Relaxed structures: Au3Cu

Films of Au3Cu with (100) faces were cut to different thicknesses. Each has the bulk's composition, and bare surfaces. The in-plane lattice was held at the bulk's, and all atoms relaxed.

Au3Cu (I4/mmm), relaxed in r2SCAN:
{"group": "I4/mmm", "cell": {"a": 4.004, "c": 16.113}, "sites": [["Au", "4c", 0, 0.5, 0], ["Au", "4d", 0, 0.5, 0.25], ["Au", "4e", 0, 0, 0.3756], ["Cu", "4e", 0, 0, 0.1265]]}

Au3Cu (I4/mmm), relaxed in PBEsol:
{"group": "I4/mmm", "cell": {"a": 3.959, "c": 16.043}, "sites": [["Au", "4c", 0, 0.5, 0], ["Au", "4d", 0, 0.5, 0.25], ["Au", "4e", 0, 0, 0.3755], ["Cu", "4e", 0, 0, 0.1263]]}

The (100) surface of Au3Cu (I4/mmm), 4.0 Å film, relaxed in r2SCAN:
16
Lattice="16.1132 0 0 0 4.0039 0 0 0 14.9796" pbc="T T F"
Au 0 0 6.341
Au 2.052 2.002 6.382
Au 14.061 2.002 6.382
Au 4.116 0 6.472
Au 11.997 0 6.472
Au 8.057 0 6.602
Cu 6.057 2.002 6.85
Cu 10.056 2.002 6.85
Cu 1.999 0 8.129
Cu 14.114 0 8.129
Au 0 2.002 8.378
Au 3.94 2.002 8.508
Au 12.173 2.002 8.508
Au 6.005 0 8.597
Au 10.109 0 8.597
Au 8.057 2.002 8.638

The (100) surface of Au3Cu (I4/mmm), 4.0 Å film, relaxed in PBEsol:
16
Lattice="16.0429 0 0 0 3.9594 0 0 0 14.9796" pbc="T T F"
Au 0 0 6.368
Au 2.038 1.98 6.403
Au 14.005 1.98 6.403
Au 4.085 0 6.488
Au 11.958 0 6.488
Au 8.021 0 6.605
Cu 6.034 1.98 6.824
Cu 10.009 1.98 6.824
Cu 1.988 0 8.156
Cu 14.055 0 8.156
Au 0 1.98 8.375
Au 3.936 1.98 8.492
Au 12.107 1.98 8.492
Au 5.983 0 8.577
Au 10.06 0 8.577
Au 8.021 1.98 8.612

The (100) surface of Au3Cu (I4/mmm), 5.9 Å film, relaxed in r2SCAN:
24
Lattice="16.1132 0 0 0 4.0039 0 0 0 16.9593" pbc="T T F"
Au 8.057 0 6.44
Au 0 0 6.527
Au 4.047 0 6.48
Au 12.066 0 6.48
Au 2.025 2.002 6.516
Au 14.088 2.002 6.516
Cu 6.057 2.002 6.666
Cu 10.056 2.002 6.666
Cu 2.035 0 8.48
Au 6.058 0 8.48
Au 10.055 0 8.48
Cu 14.078 0 8.48
Au 0 2.002 8.48
Au 4.041 2.002 8.48
Au 8.057 2.002 8.48
Au 12.072 2.002 8.48
Cu 6.057 2.002 10.293
Cu 10.056 2.002 10.293
Au 0 0 10.432
Au 2.025 2.002 10.443
Au 14.088 2.002 10.443
Au 4.047 0 10.479
Au 8.057 0 10.519
Au 12.066 0 10.479

The (100) surface of Au3Cu (I4/mmm), 5.9 Å film, relaxed in PBEsol:
24
Lattice="16.0429 0 0 0 3.9594 0 0 0 16.9593" pbc="T T F"
Au 0 0 6.541
Au 4.024 0 6.504
Au 8.021 0 6.471
Au 12.019 0 6.504
Au 2.012 1.98 6.534
Au 14.031 1.98 6.534
Cu 6.021 1.98 6.668
Cu 10.022 1.98 6.668
Cu 2.021 0 8.48
Au 6.029 0 8.48
Au 10.014 0 8.48
Cu 14.022 0 8.48
Au 0 1.98 8.48
Au 4.019 1.98 8.48
Au 8.021 1.98 8.48
Au 12.024 1.98 8.48
Cu 6.021 1.98 10.291
Cu 10.022 1.98 10.291
Au 0 0 10.418
Au 2.012 1.98 10.425
Au 14.031 1.98 10.425
Au 4.024 0 10.456
Au 8.021 0 10.488
Au 12.019 0 10.456

The (100) surface of Au3Cu (I4/mmm), 7.9 Å film, relaxed in r2SCAN:
32
Lattice="16.1132 0 0 0 4.0039 0 0 0 18.9389" pbc="T T F"
Au 0 0 6.466
Au 4.086 0 6.475
Au 8.057 0 6.476
Au 12.027 0 6.475
Au 2.046 2.002 6.479
Au 14.067 2.002 6.479
Cu 6.068 2.002 6.697
Cu 10.045 2.002 6.697
Cu 2.043 0 8.406
Cu 14.07 0 8.406
Au 0 2.002 8.407
Au 6.062 0 8.53
Au 10.051 0 8.53
Au 4.053 2.002 8.463
Au 8.057 2.002 8.513
Au 12.06 2.002 8.463
Au 0 0 10.426
Au 1.994 2.002 10.408
Au 14.119 2.002 10.408
Au 4.003 0 10.476
Au 8.057 0 10.532
Au 12.11 0 10.476
Cu 6.013 2.002 10.532
Cu 10.1 2.002 10.532
Cu 1.988 0 12.242
Cu 14.125 0 12.242
Au 6.01 0 12.46
Au 10.103 0 12.46
Au 0 2.002 12.463
Au 3.97 2.002 12.464
Au 8.057 2.002 12.473
Au 12.143 2.002 12.464

The (100) surface of Au3Cu (I4/mmm), 7.9 Å film, relaxed in PBEsol:
32
Lattice="16.0429 0 0 0 3.9594 0 0 0 18.9389" pbc="T T F"
Au 0 0 6.495
Au 4.057 0 6.503
Au 8.021 0 6.506
Au 11.986 0 6.503
Au 2.032 1.98 6.508
Au 14.011 1.98 6.508
Cu 6.038 1.98 6.707
Cu 10.005 1.98 6.707
Cu 2.028 0 8.424
Cu 14.015 0 8.424
Au 0 1.98 8.424
Au 6.032 0 8.532
Au 10.011 0 8.532
Au 4.03 1.98 8.471
Au 8.021 1.98 8.514
Au 12.013 1.98 8.471
Au 0 0 10.425
Au 1.99 1.98 10.406
Au 14.053 1.98 10.406
Au 3.991 0 10.468
Au 8.021 0 10.515
Au 12.052 0 10.468
Cu 5.994 1.98 10.515
Cu 10.049 1.98 10.515
Cu 1.984 0 12.232
Cu 14.059 0 12.232
Au 5.99 0 12.431
Au 10.053 0 12.431
Au 0 1.98 12.433
Au 3.965 1.98 12.435
Au 8.021 1.98 12.444
Au 12.078 1.98 12.435

The (100) surface of Au3Cu (I4/mmm), 9.9 Å film, relaxed in r2SCAN:
40
Lattice="16.1132 0 0 0 4.0039 0 0 0 20.9185" pbc="T T F"
Au 8.057 0 6.442
Au 0 0 6.505
Au 4.061 0 6.476
Au 12.053 0 6.476
Au 2.025 2.002 6.484
Au 14.088 2.002 6.484
Cu 6.039 2.002 6.668
Cu 10.074 2.002 6.668
Cu 2.033 0 8.412
Cu 14.08 0 8.412
Au 8.057 2.002 8.449
Au 6.05 0 8.485
Au 10.063 0 8.485
Au 0 2.002 8.458
Au 4.026 2.002 8.468
Au 12.087 2.002 8.468
Au 0 0 10.459
Au 3.989 0 10.459
Au 8.057 0 10.459
Au 12.124 0 10.459
Au 1.998 2.002 10.459
Cu 6.029 2.002 10.459
Cu 10.084 2.002 10.459
Au 14.115 2.002 10.459
Au 6.05 0 12.433
Au 10.063 0 12.433
Cu 2.033 0 12.507
Cu 14.08 0 12.507
Au 0 2.002 12.46
Au 4.026 2.002 12.45
Au 8.057 2.002 12.469
Au 12.087 2.002 12.45
Cu 6.039 2.002 14.251
Cu 10.074 2.002 14.251
Au 0 0 14.413
Au 4.061 0 14.443
Au 12.053 0 14.443
Au 2.025 2.002 14.435
Au 14.088 2.002 14.435
Au 8.057 0 14.477

The (100) surface of Au3Cu (I4/mmm), 9.9 Å film, relaxed in PBEsol:
40
Lattice="16.0429 0 0 0 3.9594 0 0 0 20.9185" pbc="T T F"
Au 0 0 6.539
Au 4.033 0 6.517
Au 8.021 0 6.489
Au 12.01 0 6.517
Au 2.012 1.98 6.524
Au 14.031 1.98 6.524
Cu 6.012 1.98 6.691
Cu 10.03 1.98 6.691
Cu 2.019 0 8.442
Cu 14.024 0 8.442
Au 6.022 0 8.503
Au 10.021 0 8.503
Au 0 1.98 8.477
Au 4.007 1.98 8.484
Au 8.021 1.98 8.47
Au 12.036 1.98 8.484
Au 0 0 10.459
Au 3.978 0 10.459
Au 8.021 0 10.459
Au 12.065 0 10.459
Au 1.991 1.98 10.459
Cu 6.002 1.98 10.459
Cu 10.041 1.98 10.459
Au 14.052 1.98 10.459
Au 6.022 0 12.415
Au 10.021 0 12.415
Au 0 1.98 12.442
Au 4.007 1.98 12.434
Au 8.021 1.98 12.449
Au 12.036 1.98 12.434
Cu 2.019 0 12.477
Cu 14.024 0 12.477
Cu 6.012 1.98 14.228
Cu 10.03 1.98 14.228
Au 0 0 14.379
Au 4.033 0 14.401
Au 8.021 0 14.429
Au 12.01 0 14.401
Au 2.012 1.98 14.394
Au 14.031 1.98 14.394
